Relaxed structures: K2NaTiOF5

Films of K2NaTiOF5 with (100) faces were cut to different thicknesses. Each has the bulk's composition, and bare surfaces. Indices refer to the conventional cell of the ordered crystal (I4mm). On the cubic axes of the simpler crystal in which O and F aren't told apart, (100) is of the type {110}. The in-plane lattice was held at the bulk's, and all atoms relaxed.

The (100) surface of K2NaTiOF5 (I4mm), 5.9 Å film, relaxed in HSE06:
20
Lattice="8.4355 0 0 0 5.9107 0 0 0 18.6421" pbc="T T F"
F 2.037 1.499 6.753
F 2.037 4.411 6.753
Na 6.298 2.955 7.848
Ti 2.281 2.955 7.882
O 3.976 2.955 7.912
K 0.222 0 7.963
K 4.004 0 8.032
F 0.097 2.955 7.958
F 6.279 1.285 9.245
F 6.279 4.626 9.245
F 2.061 1.67 9.397
F 2.061 4.24 9.397
K 8.222 2.955 10.61
F 4.315 0 10.684
O 8.194 0 10.731
K 4.44 2.955 10.679
Na 2.08 0 10.794
Ti 6.499 0 10.761
F 6.255 1.456 11.89
F 6.255 4.455 11.89

The (100) surface of K2NaTiOF5 (I4mm), 5.9 Å film, relaxed in PBEsol:
20
Lattice="8.3848 0 0 0 5.8677 0 0 0 18.6421" pbc="T T F"
F 2.015 1.47 6.768
F 2.015 4.398 6.768
Na 6.266 2.934 7.809
Ti 2.257 2.934 7.887
O 3.971 2.934 7.907
K 0.233 0 8.03
F 0.097 2.934 7.97
K 3.965 0 8.065
F 6.245 1.281 9.231
F 6.245 4.587 9.231
F 2.053 1.653 9.411
F 2.053 4.214 9.411
K 4.425 2.934 10.612
K 8.157 2.934 10.577
F 4.29 0 10.672
O 8.164 0 10.735
Na 2.073 0 10.833
Ti 6.45 0 10.755
F 6.207 1.464 11.874
F 6.207 4.404 11.874

The (100) surface of K2NaTiOF5 (I4mm), 5.9 Å film, relaxed in r2SCAN:
20
Lattice="8.3577 0 0 0 5.8541 0 0 0 18.6421" pbc="T T F"
F 2.005 1.464 6.751
F 2.005 4.39 6.751
Na 6.249 2.927 7.819
Ti 2.252 2.927 7.873
O 3.962 2.927 7.894
K 0.214 0 8.016
K 3.963 0 8.046
F 0.095 2.927 7.969
F 6.229 1.286 9.244
F 6.229 4.568 9.244
F 2.05 1.641 9.398
F 2.05 4.213 9.398
K 4.393 2.927 10.626
K 8.142 2.927 10.596
F 4.274 0 10.673
O 8.141 0 10.748
Na 2.07 0 10.823
Ti 6.43 0 10.77
F 6.184 1.463 11.891
F 6.184 4.391 11.891

The (100) surface of K2NaTiOF5 (I4mm), 8.8 Å film, relaxed in HSE06:
30
Lattice="8.4355 0 0 0 5.9107 0 0 0 21.576" pbc="T T F"
F 2.031 1.515 6.612
F 2.031 4.395 6.612
Ti 2.295 2.955 7.756
O 3.99 2.955 7.814
K 0.285 0 7.898
F 0.097 2.955 7.939
K 3.964 0 7.987
Na 6.31 2.955 7.966
F 2.089 1.624 9.23
F 2.089 4.287 9.23
F 6.218 1.326 9.406
F 6.218 4.584 9.406
Na 2.072 0 10.788
F 4.34 0 10.788
Ti 6.452 0 10.788
O 8.133 0 10.788
K 0.178 2.955 10.788
K 4.129 2.955 10.788
F 6.218 1.326 12.17
F 6.218 4.584 12.17
F 2.089 1.624 12.346
F 2.089 4.287 12.346
K 3.964 0 13.59
F 0.097 2.955 13.637
Na 6.31 2.955 13.61
K 0.285 0 13.678
Ti 2.295 2.955 13.82
O 3.99 2.955 13.762
F 2.031 1.515 14.964
F 2.031 4.395 14.964

The (100) surface of K2NaTiOF5 (I4mm), 8.8 Å film, relaxed in PBEsol:
30
Lattice="8.3848 0 0 0 5.8677 0 0 0 21.576" pbc="T T F"
F 2.006 1.486 6.634
F 2.006 4.382 6.634
Ti 2.272 2.934 7.768
O 3.985 2.934 7.822
Na 6.275 2.934 7.948
K 0.292 0 7.968
K 3.931 0 8.032
F 0.1 2.934 7.971
F 2.08 1.608 9.251
F 2.08 4.26 9.251
F 6.177 1.324 9.406
F 6.177 4.544 9.406
Na 2.061 0 10.788
F 4.307 0 10.788
Ti 6.408 0 10.788
O 8.109 0 10.788
K 0.18 2.934 10.788
K 4.103 2.934 10.788
F 6.177 1.324 12.17
F 6.177 4.544 12.17
F 2.08 1.608 12.325
F 2.08 4.26 12.325
K 3.931 0 13.544
K 0.292 0 13.608
F 0.1 2.934 13.605
Na 6.275 2.934 13.628
Ti 2.272 2.934 13.808
O 3.985 2.934 13.754
F 2.006 1.486 14.942
F 2.006 4.382 14.942

The (100) surface of K2NaTiOF5 (I4mm), 8.8 Å film, relaxed in r2SCAN:
30
Lattice="8.3577 0 0 0 5.8541 0 0 0 21.576" pbc="T T F"
F 1.996 1.479 6.636
F 1.996 4.375 6.636
Ti 2.265 2.927 7.773
O 3.975 2.927 7.825
Na 6.255 2.927 7.944
K 0.266 0 7.966
K 3.929 0 8.022
F 0.095 2.927 7.975
F 2.074 1.6 9.256
F 2.074 4.254 9.256
F 6.165 1.328 9.404
F 6.165 4.526 9.404
Na 2.061 0 10.788
F 4.295 0 10.788
Ti 6.394 0 10.788
O 8.089 0 10.788
K 0.162 2.927 10.788
K 4.097 2.927 10.788
F 6.165 1.328 12.172
F 6.165 4.526 12.172
F 2.074 1.6 12.32
F 2.074 4.254 12.32
K 0.266 0 13.61
K 3.929 0 13.554
F 0.095 2.927 13.601
Na 6.255 2.927 13.633
Ti 2.265 2.927 13.803
O 3.975 2.927 13.751
F 1.996 1.479 14.94
F 1.996 4.375 14.94

The (100) surface of K2NaTiOF5 (I4mm), 11.7 Å film, relaxed in HSE06:
40
Lattice="8.4355 0 0 0 5.9107 0 0 0 24.5099" pbc="T T F"
F 2.026 1.514 6.654
F 2.026 4.397 6.654
Ti 2.292 2.955 7.798
O 3.987 2.955 7.835
K 0.283 0 7.928
Na 6.312 2.955 7.899
K 3.957 0 7.995
F 0.103 2.955 7.97
F 6.22 1.306 9.306
F 2.097 1.633 9.284
F 2.097 4.278 9.284
F 6.22 4.604 9.306
Ti 6.46 0 10.711
O 8.141 0 10.726
F 4.351 0 10.767
K 0.114 2.955 10.756
K 4.198 2.955 10.752
Na 2.084 0 10.858
F 6.245 1.379 12.037
F 6.245 4.531 12.037
F 2.027 1.576 12.473
F 2.027 4.335 12.473
F 0.133 2.955 13.743
Na 6.302 2.955 13.652
K 4.332 0 13.753
K 8.416 0 13.758
Ti 2.243 2.955 13.799
O 3.924 2.955 13.784
F 6.315 1.322 15.226
F 2.002 1.649 15.204
F 2.002 4.262 15.204
F 6.315 4.588 15.226
F 4.321 0 16.54
K 8.175 2.955 16.515
Na 2.094 0 16.611
K 4.5 2.955 16.582
Ti 6.51 0 16.712
O 8.205 0 16.674
F 6.244 1.442 17.856
F 6.244 4.469 17.856

The (100) surface of K2NaTiOF5 (I4mm), 11.7 Å film, relaxed in PBEsol:
40
Lattice="8.3848 0 0 0 5.8677 0 0 0 24.5099" pbc="T T F"
F 2.004 1.485 6.691
F 2.004 4.383 6.691
Ti 2.269 2.934 7.825
O 3.982 2.934 7.861
Na 6.279 2.934 7.884
K 0.29 0 8.006
F 0.106 2.934 8.011
K 3.924 0 8.055
F 6.183 1.301 9.305
F 2.086 1.618 9.321
F 2.086 4.25 9.321
F 6.183 4.566 9.305
Ti 6.416 0 10.715
O 8.117 0 10.739
K 4.178 2.934 10.744
F 4.316 0 10.771
K 0.114 2.934 10.766
Na 2.071 0 10.879
F 6.199 1.381 12.032
F 6.199 4.486 12.032
F 2.007 1.553 12.478
F 2.007 4.315 12.478
Na 6.263 2.934 13.631
K 4.307 0 13.744
F 0.124 2.934 13.739
K 8.37 0 13.766
Ti 2.224 2.934 13.795
O 3.924 2.934 13.771
F 6.279 1.316 15.189
F 1.991 1.633 15.204
F 1.991 4.235 15.204
F 6.279 4.552 15.189
F 4.298 0 16.499
K 4.482 2.934 16.504
K 8.116 2.934 16.455
Na 2.086 0 16.626
O 8.174 0 16.649
Ti 6.461 0 16.685
F 6.196 1.449 17.819
F 6.196 4.418 17.819

The (100) surface of K2NaTiOF5 (I4mm), 11.7 Å film, relaxed in r2SCAN:
40
Lattice="8.3577 0 0 0 5.8541 0 0 0 24.5099" pbc="T T F"
F 1.995 1.478 6.687
F 1.995 4.376 6.687
Ti 2.261 2.927 7.825
O 3.971 2.927 7.862
Na 6.258 2.927 7.891
K 0.264 0 7.999
K 3.923 0 8.045
F 0.1 2.927 8.012
F 6.17 1.308 9.32
F 2.078 1.608 9.32
F 2.078 4.246 9.32
F 6.17 4.547 9.32
Ti 6.402 0 10.73
F 4.301 0 10.782
O 8.097 0 10.752
K 0.1 2.927 10.78
K 4.161 2.927 10.758
Na 2.067 0 10.867
F 6.187 1.381 12.052
F 6.187 4.473 12.052
F 2.008 1.546 12.458
F 2.008 4.308 12.458
Na 6.246 2.927 13.643
K 4.279 0 13.73
F 0.122 2.927 13.728
K 8.339 0 13.752
Ti 2.223 2.927 13.78
O 3.918 2.927 13.758
F 6.256 1.319 15.19
F 1.991 1.619 15.19
F 1.991 4.235 15.19
F 6.256 4.535 15.19
F 4.279 0 16.498
K 4.443 2.927 16.511
K 8.101 2.927 16.464
Na 2.079 0 16.619
O 8.15 0 16.648
Ti 6.44 0 16.685
F 6.174 1.449 17.822
F 6.174 4.405 17.822
